Relaxed structures: InAl3N4

The amount of C in InAl3N4 was varied, by putting it in place of one N atom (site 4 of 4) in cells of 32, 16 and 8 atoms. In each cell the atoms and the lattice relaxed.

InAl3N4 (Pm), relaxed in r2SCAN (VASP):
{"group": "Pm", "cell": {"a": 5.189, "b": 3.195, "c": 5.591, "beta": 90.31}, "sites": [["Al", "1a", 0.9997, 0, 0.3264], ["Al", "1b", 0.5023, 0.5, 0.1665], ["Al", "1b", 0.9961, 0.5, 0.8409], ["In", "1a", 0.4985, 0, 0.6633], ["N", "1a", 0.0824, 0, 0.6646], ["N", "1a", 0.6319, 0, 0.3055], ["N", "1b", 0.1298, 0.5, 0.1682], ["N", "1b", 0.6395, 0.5, 0.8646]]}

C substituting for N (site 4 of 4) in InAl3N4 (Pm), 6.25% C, spin-polarized, relaxed in r2SCAN (VASP):
32
Lattice="0 -5.184 -5.6222 0 5.2661 -5.639 6.3486 -5.2251 0.0084" pbc="T T T"
N 4.757 -4.474 -10.316
N 3.196 -1.844 -9.562
Al 6.34 -5.162 -9.405
In 0.034 -2.615 -7.585
In 3.14 -2.615 -7.585
N 3.185 -4.775 -7.516
N 6.339 -4.696 -7.52
In 6.322 -2.54 -7.509
N 3.184 0.529 -7.529
Al 1.587 -5.196 -6.504
Al 4.783 -5.199 -6.518
Al 4.74 0.026 -6.527
Al 1.587 0.104 -6.529
N 4.833 -7.063 -6.383
C 1.587 -1.818 -6.36
N 4.69 -1.838 -6.392
Al 4.784 -7.801 -4.69
N 1.587 -4.544 -4.651
N 4.765 -4.515 -4.685
Al 4.739 -2.576 -4.699
N 1.587 0.751 -4.666
Al 1.587 2.678 -4.701
Al 1.587 -2.613 -4.628
N 6.346 -7.125 -3.869
N 3.177 -1.9 -3.878
N 6.327 -1.885 -3.931
Al 3.183 -5.203 -3.775
Al 0.006 0.012 -3.798
Al 3.169 0.012 -3.798
N 6.338 -4.816 -1.885
In 3.2 -2.581 -1.879
N 1.587 -1.874 -0.754

C substituting for N (site 4 of 4) in InAl3N4 (Pm), 6.25% C, spin-polarized, relaxed in PBEsol (VASP):
32
Lattice="0 -5.1889 -5.6219 0 5.2725 -5.64 6.3543 -5.2307 0.0091" pbc="T T T"
N 4.762 -4.479 -10.315
N 3.201 -1.847 -9.559
Al 6.345 -5.166 -9.404
In 0.035 -2.615 -7.581
In 3.142 -2.615 -7.581
N 3.188 -4.773 -7.517
N 6.344 -4.695 -7.521
In 6.33 -2.545 -7.512
N 3.187 0.535 -7.53
Al 1.589 -5.192 -6.505
Al 4.786 -5.198 -6.519
Al 4.745 0.033 -6.528
Al 1.589 0.1 -6.529
N 4.832 -7.07 -6.385
C 1.589 -1.827 -6.37
N 4.699 -1.839 -6.394
Al 4.789 -7.813 -4.686
N 1.589 -4.553 -4.65
N 4.769 -4.521 -4.684
Al 4.742 -2.583 -4.695
N 1.589 0.75 -4.667
Al 1.589 2.678 -4.698
Al 1.589 -2.619 -4.632
N 6.352 -7.133 -3.865
N 3.179 -1.902 -3.874
N 6.331 -1.888 -3.928
Al 3.186 -5.208 -3.773
Al 0.006 0.014 -3.798
Al 3.171 0.014 -3.798
N 6.343 -4.814 -1.886
In 3.201 -2.587 -1.881
N 1.589 -1.874 -0.758

C substituting for N (site 4 of 4) in InAl3N4 (Pm), 12.5% C, relaxed in r2SCAN (VASP):
16
Lattice="-3.1537 -5.2636 0.0168 -3.1537 5.2636 -0.0168 3.1537 0.0503 -5.6692" pbc="T T T"
Al -1.577 -2.572 -4.719
N -1.577 0.686 -4.705
N 1.577 0.765 -4.714
Al -1.577 2.626 -4.692
N 0.005 -1.899 -3.921
N -0.005 3.365 -3.938
Al -3.165 0.017 -3.817
Al 0.011 0.017 -3.817
In -3.179 2.621 -1.956
In -3.128 -2.643 -1.939
N -3.159 0.462 -1.922
N 0.005 0.462 -1.922
Al -4.73 0.004 -0.9
Al -1.577 0.043 -0.9
N -4.73 -1.886 -0.769
C -1.577 -1.875 -0.722

C substituting for N (site 4 of 4) in InAl3N4 (Pm), 12.5% C, relaxed in PBEsol (VASP):
16
Lattice="-3.1583 -5.271 0.0183 -3.1583 5.271 -0.0183 3.1583 0.052 -5.661" pbc="T T T"
Al -1.579 -2.575 -4.71
N -1.579 0.684 -4.698
N 1.579 0.768 -4.706
Al -1.579 2.622 -4.685
N 0.007 -1.901 -3.913
N -0.007 3.37 -3.931
Al -3.171 0.018 -3.811
Al 0.013 0.018 -3.811
In -3.183 2.622 -1.951
In -3.134 -2.649 -1.933
N -3.163 0.469 -1.92
N 0.005 0.469 -1.92
Al -4.737 0.008 -0.9
Al -1.579 0.047 -0.899
N -4.737 -1.888 -0.772
C -1.579 -1.877 -0.726

C substituting for N (site 4 of 4) in InAl3N4 (Pm), 25% C, relaxed in r2SCAN (VASP):
8
Lattice="-3.1283 0 0 0 -5.3514 0.0341 0 -0.0698 5.6948" pbc="T T T"
N -1.564 -4.668 1.004
Al -1.564 -2.738 1.008
N 0 -1.985 1.764
Al 0 -0.054 1.86
In 0 -2.777 3.745
N 0 -4.929 3.776
Al -1.564 -5.36 4.813
C -1.564 -1.956 4.964

C substituting for N (site 4 of 4) in InAl3N4 (Pm), 25% C, relaxed in PBEsol (VASP):
8
Lattice="-3.1284 0 0 0 -5.361 0.0357 0 -0.0717 5.6872" pbc="T T T"
N -1.564 -4.678 1.004
Al -1.564 -2.748 1.009
N 0 -1.988 1.765
Al 0 -0.055 1.857
In 0 -2.787 3.742
N 0 -4.933 3.771
Al -1.564 -5.369 4.808
C -1.564 -1.96 4.954

C substituting for N (site 4 of 4) in InAl3N4 (Pm), 25% C, relaxed in LDA (GPAW):
8
Lattice="-3.1069 0 0 0 -5.3216 0.0314 0 -0.0669 5.6419" pbc="T T T"
N -1.553 -4.643 0.992
Al -1.553 -2.726 0.997
N 0 -1.974 1.755
Al 0 -0.053 1.845
N 0 -4.886 3.738
In 0 -2.764 3.711
Al -1.553 -5.327 4.768
C -1.553 -1.947 4.903
